Relaxed structures: Bi

The amount of Sb in Bi was varied, by putting it in place of one Bi atom in cells of 32, 16 and 8 atoms. In each cell the atoms and the lattice relaxed.

Sb substituting for Bi in Bi (R-3m), 3.12% Sb, relaxed in r2SCAN (VASP) (doubtful: differences from other cells or methods may come from unequal k-meshes, smearings or other settings):
{"group": "R3m", "cell": {"a": 18.094, "c": 12.427}, "sites": [["Bi", "3a", 0, 0, 0.768], ["Bi", "9b", 0.0001, 0.5, 0.7685], ["Bi", "9b", 0.0007, 0.5004, 0.2312], ["Bi", "9b", 0.0832, 0.1663, 0.434], ["Bi", "9b", 0.0834, 0.1668, 0.8978], ["Bi", "9b", 0.1633, 0.0816, 0.1041], ["Bi", "9b", 0.1665, 0.0832, 0.5644], ["Bi", "18c", 0.0002, 0.2505, 0.7685], ["Bi", "18c", 0.0002, 0.2497, 0.232], ["Sb", "3a", 0, 0, 0.2296]]}

Sb substituting for Bi in Bi (R-3m), 3.12% Sb, relaxed in PBEsol (VASP) (doubtful: differences from other cells or methods may come from unequal k-meshes, smearings or other settings):
{"group": "R3m", "cell": {"a": 18.07, "c": 11.656}, "sites": [["Bi", "3a", 0, 0, 0.7628], ["Bi", "9b", 0, 0.5, 0.7631], ["Bi", "9b", 0.0009, 0.5005, 0.2365], ["Bi", "9b", 0.0829, 0.1658, 0.4286], ["Bi", "9b", 0.0834, 0.1668, 0.9031], ["Bi", "9b", 0.1632, 0.0816, 0.099], ["Bi", "9b", 0.1665, 0.0833, 0.5699], ["Bi", "18c", 0, 0.2497, 0.2369], ["Bi", "18c", 0.0831, 0.4164, 0.4299], ["Sb", "3a", 0, 0, 0.2357]]}

Sb substituting for Bi in Bi (R-3m), 6.25% Sb, relaxed in r2SCAN (VASP) (doubtful: differences from other cells or methods may come from unequal k-meshes, smearings or other settings):
{"group": "R3m", "cell": {"a": 9.048, "c": 24.657}, "sites": [["Bi", "3a", 0, 0, 0.1161], ["Bi", "3a", 0, 0, 0.3843], ["Bi", "3a", 0, 0, 0.616], ["Bi", "9b", 0.0003, 0.5001, 0.1165], ["Bi", "9b", 0.0004, 0.5002, 0.3844], ["Bi", "9b", 0.0055, 0.5027, 0.6148], ["Bi", "9b", 0.1671, 0.3341, 0.2171], ["Sb", "3a", 0, 0, 0.8852]]}

Sb substituting for Bi in Bi (R-3m), 6.25% Sb, relaxed in PBEsol (VASP) (doubtful: differences from other cells or methods may come from unequal k-meshes, smearings or other settings):
{"group": "R3m", "cell": {"a": 9.031, "c": 23.275}, "sites": [["Bi", "3a", 0, 0, 0.3818], ["Bi", "3a", 0, 0, 0.6179], ["Bi", "3a", 0, 0, 0.8818], ["Bi", "9b", 0.0001, 0.5001, 0.8813], ["Bi", "9b", 0.1667, 0.3334, 0.4515], ["Bi", "9b", 0.1671, 0.3341, 0.9511], ["Bi", "9b", 0.1698, 0.3396, 0.7164], ["Sb", "3a", 0, 0, 0.1177]]}

Sb substituting for Bi in Bi (R-3m), 12.5% Sb, relaxed in r2SCAN (VASP) (doubtful: differences from other cells or methods may come from unequal k-meshes, smearings or other settings):
{"group": "R3m", "cell": {"a": 9.015, "c": 12.376}, "sites": [["Bi", "3a", 0, 0, 0.7678], ["Bi", "9b", 0.0051, 0.5025, 0.7692], ["Bi", "9b", 0.1668, 0.3335, 0.5654], ["Sb", "3a", 0, 0, 0.2284]]}

Sb substituting for Bi in Bi (R-3m), 12.5% Sb, relaxed in PBEsol (VASP) (doubtful: differences from other cells or methods may come from unequal k-meshes, smearings or other settings):
{"group": "R3m", "cell": {"a": 8.993, "c": 11.689}, "sites": [["Bi", "3a", 0, 0, 0.7628], ["Bi", "9b", 0.0005, 0.5002, 0.2362], ["Bi", "9b", 0.0052, 0.5026, 0.7649], ["Sb", "3a", 0, 0, 0.2337]]}

Sb substituting for Bi in Bi (R-3m), 12.5% Sb, relaxed in LDA (GPAW) (doubtful: differences from other cells or methods may come from unequal k-meshes, smearings or other settings):
{"group": "R3m", "cell": {"a": 8.926, "c": 11.515}, "sites": [["Bi", "3a", 0, 0, 0.7624], ["Bi", "9b", 0.0006, 0.5003, 0.2367], ["Bi", "9b", 0.0053, 0.5027, 0.7645], ["Sb", "3a", 0, 0, 0.234]]}
